Crystal record: Co2Ni6Si3Ge (P3m1)

The starting structure is that of Ni2Si (P6_3/mmc), with 1/4 of the Ni replaced by Co and 1/4 of the Si replaced by Ge in one ordered arrangement.

How was it computed?
The geometry is from PBEsol (VASP, 500 eV cutoff) under symmetry constraints. Values from the machine-learned potential PET-OMat-S follow a separate relaxation.

Computing times, on virtual CPUs of a shared server
Method | k-points | One run
PBEsol (VASP) | 10×10×4 | 3.2 min on 2 CPUs
rSCAN (VASP) | 10×10×4 | 2.9 min on 12 CPUs
PET-OMat-S | n/a | under 1 s on 1 CPU
One run is the wall time to compute the 12-atom cell from scratch, at fixed geometry with those k-points, plus any analysis of its bands, orbitals and charges, which differs between methods.

A machine-learned potential finds that this structure, once disturbed, distorts and gains at least 51 meV per atom. The density of states is a broadened average over interpolated bands, and can be 20% or more from the value at the Fermi level itself. The properties listed below are for a state with no moment on Co or Ni.

What does the calculation predict?
Formation energy (eV/atom): PBEsol gives −0.490, PET-OMat-S gives −0.403
Volume per atom (Å³): PBEsol gives 10.74, PET-OMat-S gives 11.09
Bulk modulus (GPa): PET-OMat-S gives 202
Density of states within 0.4 eV of E_F (states/eV per atom): PBEsol gives 0.63

It has no band gap in PBEsol, and the states at the Fermi level are mainly Ni d and Co d. The tight-binding model GFN1-xTB has no result, as it relaxes the crystal to another structure.

What is known of its stability?
At 0 K, PET-OMat-S finds it unstable, with imaginary vibration in a supercell of 48 atoms (down to 62i cm⁻¹).

Where are the atoms?
Trigonal, P3m1 (No. 156), with a = 3.886 Å, c = 9.857 Å
Si 1a (0, 0, 0.130), 1c (2/3, 1/3, 0.366), 1c (2/3, 1/3, 0.873)
Co 1b (1/3, 2/3, 0.248), 1a (0, 0, 0.884)
Ni 1c (2/3, 1/3, 0.120), 1a (0, 0, 0.375), 1b (1/3, 2/3, 0.002), 1c (2/3, 1/3, 0.619), 1b (1/3, 2/3, 0.754), 1b (1/3, 2/3, 0.496)
Ge 1a (0, 0, 0.633)